Relaxed structures: Zn3SSeTe

Films of Zn3SSeTe with (100) faces were cut to different thicknesses. Each has the bulk's composition, and bare surfaces. Indices refer to the conventional cell of the ordered crystal (Imm2). On the tetragonal axes of the simpler crystal in which S and Se aren't told apart, (100) is of the type {100}. The in-plane lattice was held at the bulk's, and all atoms relaxed.

The (100) surface of Zn3SSeTe (Imm2), 4.0 Å film, relaxed in r2SCAN (VASP):
12
Lattice="17.0349 0 0 0 4.0649 0 0 0 15.0171" pbc="T T F"
Te 10.626 0 5.58
Se 4.019 0 6.019
Zn 5.218 2.032 6.487
Zn 8.291 0 6.655
Zn 11.35 2.032 6.953
S 7.344 2.032 7.188
S 15.861 0 7.829
Zn 2.832 0 8.064
Zn 16.808 2.032 8.362
Zn 13.735 0 8.531
Se 12.536 2.032 8.998
Te 2.108 2.032 9.437

The (100) surface of Zn3SSeTe (Imm2), 6.1 Å film, relaxed in r2SCAN (VASP):
18
Lattice="17.0349 0 0 0 4.0649 0 0 0 17.0342" pbc="T T F"
Te 9.849 0 6.171
Se 4.483 0 6.376
S 15.562 0 6.491
Zn 11.179 2.032 6.901
Zn 16.586 2.032 6.872
Zn 5.607 2.032 6.952
Zn 3.256 0 8.517
Zn 8.593 0 8.517
Zn 14.4 0 8.517
Te 1.579 2.032 8.517
S 7.289 2.032 8.517
Se 12.961 2.032 8.517
Zn 5.607 2.032 10.082
Zn 11.179 2.032 10.133
Zn 16.586 2.032 10.162
S 15.562 0 10.544
Se 4.483 0 10.658
Te 9.849 0 10.863

The (100) surface of Zn3SSeTe (Imm2), 6.1 Å film, relaxed in PBEsol (VASP):
18
Lattice="16.9731 0 0 0 4.0357 0 0 0 17.0342" pbc="T T F"
Te 9.807 0 6.18
Se 4.451 0 6.377
S 15.501 0 6.489
Zn 11.139 2.018 6.923
Zn 16.524 2.018 6.899
Zn 5.576 2.018 6.983
Zn 3.253 0 8.517
Zn 8.575 0 8.517
Zn 14.367 0 8.517
Te 1.583 2.018 8.517
S 7.273 2.018 8.517
Se 12.93 2.018 8.517
Zn 5.576 2.018 10.051
Zn 11.139 2.018 10.111
Zn 16.524 2.018 10.135
S 15.501 0 10.545
Se 4.451 0 10.658
Te 9.807 0 10.854

The (100) surface of Zn3SSeTe (Imm2), 8.1 Å film, relaxed in r2SCAN (VASP):
24
Lattice="17.0349 0 0 0 4.0649 0 0 0 19.0512" pbc="T T F"
Se 4.665 0 6.283
Te 9.843 0 6.27
S 15.393 0 6.4
Zn 16.41 2.032 6.784
Zn 5.663 2.032 7.079
Zn 11.109 2.032 7.138
Zn 3.141 0 8.165
Te 1.498 2.032 8.275
Zn 14.315 0 8.442
Zn 8.528 0 8.537
S 7.247 2.032 8.722
Se 12.915 2.032 8.702
Se 4.397 0 10.35
S 15.765 0 10.33
Zn 0.011 2.032 10.515
Zn 5.798 2.032 10.609
Te 10.015 0 10.776
Zn 11.658 2.032 10.886
Zn 2.591 0 11.913
Zn 14.181 0 11.973
Zn 7.893 0 12.267
S 6.875 2.032 12.651
Te 1.326 2.032 12.781
Se 13.183 2.032 12.768
